Ti4Pt (R-3m)

Ti4Pt was built from V4Pt (R-3m) by replacing V by Ti.

How was it computed?
Structure relaxed by r2SCAN in our DFT code. Relaxed separately: PBEsol (our DFT code).

Computing times, on virtual CPUs of a shared AMD EPYC server
Method | k-points | One run
r2SCAN (our DFT code) | 11×11×11 | 57 s on 1 CPU
PBEsol (our DFT code) | 11×11×11 | 29 s on 1 CPU
v2-sregTM (VASP) | 11×11×11 | not given
r2SCAN+SOC (our DFT code) | 11×11×11 | 1.9 min on 1 CPU
HSE06 (our DFT code) | 9×9×9 | 44 s on 6 CPUs
PBEsol+DMFT (w2dynamics) | 12×12×12 | not given
One run is the wall time to compute the 5-atom cell from scratch, at fixed geometry with those k-points, plus any analysis of its bands, orbitals and charges, which differs between methods. DMFT's k-points and times are for primitive cells, which can have fewer atoms, and one run covers its bands and all the iterations of its loop.

The plasma energy is the unscreened one, from the bands' slopes on the Fermi surface, which was sampled on a fine grid of its own, and not on the k-mesh. It is not the plasmon's energy, which is shifted by transitions between bands. Among metals that have been measured, Drude fits to optical data mostly come within 10% of such values for simple and noble metals. They are up to about 40% lower for transition metals and their compounds, and lower still for strongly correlated ones. The mean over directions is a root mean square. Spin-orbit coupling can matter with Pt: in tests on metals with 5d elements, it lowered the plasma energy by 5% typically and 17% at most. The resistivity is only the part that phonons cause in a perfect, ordered crystal, by the Boltzmann equation with harmonic phonons and no thermal expansion. In tests, half of 74 compounds measured 1.1 to 2 times r2SCAN's value, or 1.2 to 2.1 times PBEsol's, in part from their defects. A quarter measured more, carbides often several times as much, and a few about a third less than was computed. Spin-orbit coupling is left out, and can matter with Pt: in tests with Ta, W, Re, Ir and Pt, leaving it out put the resistivity 4 to 36% low. With a mean free path under about 3 nm a real metal's resistivity begins to saturate. That is left out, and may be why PBEsol puts titanium's and vanadium's about 25% high. Vanadium's is 60% high in r2SCAN, which makes its coupling too strong. The mean over directions is the inverse of the mean conductivity, and is near a polycrystal's value.

Where are the atoms?
The crystal is trigonal (R-3m). Its primitive cell in POSCAR format:
Ti4Pt
1.0
2.2376 1.2919 4.6292
-2.2376 1.2919 4.6292
0 -2.5837 4.6292
Ti Pt
4 1
Direct
0.1901 0.1901 0.1901
0.8099 0.8099 0.8099
0.4017 0.4017 0.4017
0.5983 0.5983 0.5983
0 0 0

What does the calculation predict?
Formation energy (eV/atom): r2SCAN gives −0.487, PBEsol gives −0.471
Volume per atom (Å³): r2SCAN gives 16.06, PBEsol gives 15.59
Resistivity from phonons at 300 K (mean over directions), in μΩ cm: r2SCAN gives 58.7, PBEsol gives 57.6
Drude plasma energy (mean over directions), in eV: r2SCAN gives 3.65, PBEsol gives 3.67

It has no band gap in r2SCAN, and the states at the Fermi level are mainly Ti d. It has none in HSE06 either. Dynamical mean-field theory (PBEsol+DMFT in w2dynamics; U = 3.7 eV and J = 0.57 eV on Ti d) describes the paramagnet at 600 K. Such results depend on U and J. The paramagnet is a Fermi liquid. It has a mass enhancement of 1.2 and no large unscreened d moment.

What is known of its stability?
At 0 K, r2SCAN finds no imaginary vibration in a supercell of 320 atoms.